Relaxed structures: As2Te3

A uniaxial stress strained a sheet of As2Te3 along a shortest lattice vector. Positive strain is tensile. The atoms and the rest of the lattice relaxed, so that the only stress is the imposed one.

A sheet of As2Te3, -1.5% uniaxial strain along a shortest lattice vector, relaxed in PBEsol:
10
Lattice="0 -10.0451 0 3.9138 0 0 0 0 19.2421" pbc="T T F"
Te 0 -7.305 6.622
Te 1.957 -0.519 7.827
As 1.957 -5.879 7.863
As 0 -8.964 8.984
Te 0 -3.683 9.07
Te 1.957 -7.151 10.172
As 1.957 -1.87 10.258
As 0 -4.955 11.379
Te 0 -0.269 11.415
Te 1.957 -3.529 12.62

A sheet of As2Te3, -0.75% uniaxial strain along a shortest lattice vector, relaxed in PBEsol:
10
Lattice="0 -10.0057 0 3.9436 0 0 0 0 19.2421" pbc="T T F"
Te 0 -7.264 6.623
Te 1.972 -0.513 7.828
As 1.972 -5.848 7.862
As 0 -8.927 8.983
Te 0 -3.666 9.074
Te 1.972 -7.125 10.168
As 1.972 -1.864 10.259
As 0 -4.943 11.38
Te 0 -0.272 11.414
Te 1.972 -3.527 12.619

A sheet of As2Te3, +0.75% uniaxial strain along a shortest lattice vector, relaxed in PBEsol:
10
Lattice="0 -9.9291 0 4.0032 0 0 0 0 19.2421" pbc="T T F"
Te 0 -7.186 6.628
Te 2.002 -0.498 7.83
As 2.002 -5.788 7.861
As 0 -8.855 8.981
Te 0 -3.634 9.081
Te 2.002 -7.075 10.161
As 2.002 -1.854 10.261
As 0 -4.921 11.381
Te 0 -0.281 11.412
Te 2.002 -3.522 12.614

A sheet of As2Te3, +1.5% uniaxial strain along a shortest lattice vector, relaxed in PBEsol:
10
Lattice="0 -9.8917 0 4.033 0 0 0 0 19.2421" pbc="T T F"
Te 0 -7.148 6.631
Te 2.017 -0.49 7.831
As 2.017 -5.759 7.861
As 0 -8.819 8.981
Te 0 -3.617 9.084
Te 2.017 -7.051 10.158
As 2.017 -1.849 10.261
As 0 -4.909 11.381
Te 0 -0.286 11.411
Te 2.017 -3.52 12.611

A sheet of As2Te3, +1.5% uniaxial strain along a shortest lattice vector, relaxed in r2SCAN:
10
Lattice="0 -10.2394 0 4.0784 0 0 0 0 19.2421" pbc="T T F"
Te 0 -7.435 6.566
As 2.039 -6.094 7.8
Te 2.039 -0.505 7.848
As 0 -9.16 9.007
Te 0 -3.721 9.132
Te 2.039 -7.322 10.11
As 2.039 -1.884 10.235
As 0 -4.949 11.442
Te 0 -0.299 11.394
Te 2.039 -3.609 12.676

A sheet of As2Te3, +1.5% uniaxial strain along a shortest lattice vector, other dimensions held, relaxed in PBEsol:
10
Lattice="0 -9.9609 0 4.033 0 0 0 0 19.2421" pbc="T T F"
Te 0 -7.202 6.647
Te 2.017 -0.474 7.834
As 2.017 -5.814 7.878
As 0 -8.879 8.996
Te 0 -3.639 9.067
Te 2.017 -7.104 10.175
As 2.017 -1.864 10.246
As 0 -4.929 11.364
Te 0 -0.308 11.408
Te 2.017 -3.541 12.595
